VMn2As12 (C2/c)

The starting structure is that of MoMn2P12 (C2/c), with P replaced by As, and Mo replaced by V.

VASP relaxed the atoms and the lattice in PBE, with PBE PAW potentials (V_pv, Mn_pv, As), a 520 eV cutoff, Gaussian smearing of 0.1 eV and 5×5×3 k-points along the computed cell's own vectors. The spins are collinear and spin–orbit coupling is left out, so no moment has an orbital part. An atom's moment is the part within a sphere round it, so the atoms' moments needn't add up to the cell's. In a test, such moments on V to Ni lay typically 0.2 to 0.4 μB from measured ordered moments. In a test, a search of spin orders like the one below ended with antiparallel spins for three in four known antiferromagnets, and with parallel ones for seven in eight ferromagnets.

Computing times, on virtual CPUs of a shared Intel Xeon server
Method | k-points | Work | Runs | Total CPU time
PBE (VASP) | 5×5×3 | 1 cell of 30 atoms, relaxed | 3 | 6.5 h
A total includes any relaxation, mostly from another method's geometry, and further runs for band edges, spin states, other properties or references, whose cells and meshes can differ.

The PBE formation energy is against the pure elements, each relaxed by the same method, and has no fitted corrections. In a test on known compounds, such values lay typically 0.05 eV per atom from measured enthalpies, and over 0.18 in one case of ten. It doesn't show whether the crystal is stable against other compounds.

The crystal is monoclinic, C2/c (No. 15), with a = 17.134 Å, b = 6.183 Å, c = 11.323 Å, β = 114.9°. These and the sites are of the conventional cell, and the computed one has 30 atoms.

Element | Site | Position | Spin moment in PBE (μB)
V | 4e | 0, 0.6987, 1/4 | 0.95
Mn | 8f | 0.1801, 0.1944, 0.5408 | 0.19
As | 8f | 0.2265, 0.1666, 0.0789 | 0.00
As | 8f | 0.0579, 0.3740, 0.1683 | −0.01
As | 8f | 0.3535, 0.3136, 0.2695 | −0.02
As | 8f | 0.0368, 0.0378, 0.4220 | −0.02
As | 8f | 0.3865, 0.0444, 0.0070 | −0.02
As | 8f | 0.1821, 0.1772, 0.3368 | −0.01

Property | Method and value
Net spin moment of the 30-atom cell | PBE gives 2.43 μB
Formation energy | PBE gives −0.113 eV/atom
Volume | PBE gives 18.13 Å³ per atom

In PBE the state given has parallel spins, and no gap or one of under 0.1 eV. Its spins started with sizes of 2.5 μB on V and 4 μB on Mn. The crystal was first relaxed from a start with parallel spins, and one other pattern of signs was then tried at that geometry. The first state is the one given. The other had antiparallel spins that cancel, and lay 13 meV per atom of V above it. An order that wasn't tried may lie lower. The relaxation kept the symmetry of the atoms and their starting spins. Any distortions of under 0.02 Å were then averaged out.